Relaxed structures: CsAcTe2

In CsAcTe2, every Te atom was replaced by S or Se. Each began in the structure of CsAcTe2, and the atoms and the lattice relaxed within its symmetry.

CsAcTe2 (P63/mmc), relaxed in HSE06 (VASP):
{"group": "P6_3/mmc", "cell": {"a": 4.889, "c": 17.902}, "sites": [["Ac", "2a", 0, 0, 0], ["Cs", "2c", "1/3", "2/3", 0.25], ["Te", "4f", "1/3", "2/3", 0.601]]}

CsAcTe2 (P63/mmc), relaxed in PBEsol (VASP):
{"group": "P6_3/mmc", "cell": {"a": 4.822, "c": 17.606}, "sites": [["Ac", "2a", 0, 0, 0], ["Cs", "2c", "1/3", "2/3", 0.25], ["Te", "4f", "1/3", "2/3", 0.6024]]}

CsAcTe2 (P63/mmc), relaxed in r2SCAN+rVV10 (VASP):
{"group": "P6_3/mmc", "cell": {"a": 4.864, "c": 17.824}, "sites": [["Ac", "2a", 0, 0, 0], ["Cs", "2c", "1/3", "2/3", 0.25], ["Te", "4f", "1/3", "2/3", 0.6025]]}

CsAcTe2 (P63/mmc), relaxed in SCAN+rVV10 (VASP):
{"group": "P6_3/mmc", "cell": {"a": 4.859, "c": 17.81}, "sites": [["Ac", "2a", 0, 0, 0], ["Cs", "2c", "1/3", "2/3", 0.25], ["Te", "4f", "1/3", "2/3", 0.6021]]}

CsAcTe2 (P63/mmc), relaxed in HSEsol (VASP):
{"group": "P6_3/mmc", "cell": {"a": 4.832, "c": 17.643}, "sites": [["Ac", "2a", 0, 0, 0], ["Cs", "2c", "1/3", "2/3", 0.25], ["Te", "4f", "1/3", "2/3", 0.6022]]}

CsAcS2 (P63/mmc), relaxed in HSE06 (VASP):
{"group": "P6_3/mmc", "cell": {"a": 4.464, "c": 16.199}, "sites": [["Ac", "2a", 0, 0, 0], ["Cs", "2c", "1/3", "2/3", 0.25], ["S", "4f", "1/3", "2/3", 0.5963]]}

CsAcS2 (P63/mmc), relaxed in PBEsol (VASP):
{"group": "P6_3/mmc", "cell": {"a": 4.42, "c": 15.935}, "sites": [["Ac", "2a", 0, 0, 0], ["Cs", "2c", "1/3", "2/3", 0.25], ["S", "4f", "1/3", "2/3", 0.5972]]}

CsAcS2 (P63/mmc), relaxed in SCAN+rVV10 (VASP):
{"group": "P6_3/mmc", "cell": {"a": 4.435, "c": 16.122}, "sites": [["Ac", "2a", 0, 0, 0], ["Cs", "2c", "1/3", "2/3", 0.25], ["S", "4f", "1/3", "2/3", 0.5973]]}

CsAcS2 (P63/mmc), relaxed in HSEsol (VASP):
{"group": "P6_3/mmc", "cell": {"a": 4.424, "c": 15.968}, "sites": [["Ac", "2a", 0, 0, 0], ["Cs", "2c", "1/3", "2/3", 0.25], ["S", "4f", "1/3", "2/3", 0.5972]]}

CsAcSe2 (P63/mmc), relaxed in HSE06 (VASP):
{"group": "P6_3/mmc", "cell": {"a": 4.614, "c": 16.802}, "sites": [["Ac", "2a", 0, 0, 0], ["Cs", "2c", "1/3", "2/3", 0.25], ["Se", "4f", "1/3", "2/3", 0.5983]]}

CsAcSe2 (P63/mmc), relaxed in PBEsol (VASP):
{"group": "P6_3/mmc", "cell": {"a": 4.564, "c": 16.534}, "sites": [["Ac", "2a", 0, 0, 0], ["Cs", "2c", "1/3", "2/3", 0.25], ["Se", "4f", "1/3", "2/3", 0.5994]]}

CsAcSe2 (P63/mmc), relaxed in r2SCAN+rVV10 (VASP):
{"group": "P6_3/mmc", "cell": {"a": 4.593, "c": 16.729}, "sites": [["Ac", "2a", 0, 0, 0], ["Cs", "2c", "1/3", "2/3", 0.25], ["Se", "4f", "1/3", "2/3", 0.5996]]}

CsAcSe2 (P63/mmc), relaxed in SCAN+rVV10 (VASP):
{"group": "P6_3/mmc", "cell": {"a": 4.585, "c": 16.71}, "sites": [["Ac", "2a", 0, 0, 0], ["Cs", "2c", "1/3", "2/3", 0.25], ["Se", "4f", "1/3", "2/3", 0.5992]]}

CsAcSe2 (P63/mmc), relaxed in HSEsol (VASP):
{"group": "P6_3/mmc", "cell": {"a": 4.567, "c": 16.557}, "sites": [["Ac", "2a", 0, 0, 0], ["Cs", "2c", "1/3", "2/3", 0.25], ["Se", "4f", "1/3", "2/3", 0.5992]]}

CsAcSe2 (P63/mmc), held on the lattice of CsAcTe2, relaxed in HSE06 (VASP):
{"group": "P6_3/mmc", "cell": {"a": 4.889, "c": 17.902}, "sites": [["Ac", "2a", 0, 0, 0], ["Cs", "2c", "1/3", "2/3", 0.25], ["Se", "4f", "1/3", "2/3", 0.5893]]}

CsAcSe2 (P63/mmc), held on the lattice of CsAcTe2, relaxed in PBEsol (VASP):
{"group": "P6_3/mmc", "cell": {"a": 4.822, "c": 17.606}, "sites": [["Ac", "2a", 0, 0, 0], ["Cs", "2c", "1/3", "2/3", 0.25], ["Se", "4f", "1/3", "2/3", 0.5904]]}

CsAcSe2 (P63/mmc), held on the lattice of CsAcTe2, relaxed in r2SCAN (VASP):
{"group": "P6_3/mmc", "cell": {"a": 4.899, "c": 17.957}, "sites": [["Ac", "2a", 0, 0, 0], ["Cs", "2c", "1/3", "2/3", 0.25], ["Se", "4f", "1/3", "2/3", 0.5897]]}

CsAcSe2 (P63/mmc), held on the lattice of CsAcTe2, relaxed in SCAN+rVV10 (VASP):
{"group": "P6_3/mmc", "cell": {"a": 4.859, "c": 17.809}, "sites": [["Ac", "2a", 0, 0, 0], ["Cs", "2c", "1/3", "2/3", 0.25], ["Se", "4f", "1/3", "2/3", 0.5906]]}

CsAcSe2 (P63/mmc), held on the lattice of CsAcTe2, relaxed in HSEsol (VASP):
{"group": "P6_3/mmc", "cell": {"a": 4.834, "c": 17.636}, "sites": [["Ac", "2a", 0, 0, 0], ["Cs", "2c", "1/3", "2/3", 0.25], ["Se", "4f", "1/3", "2/3", 0.5902]]}
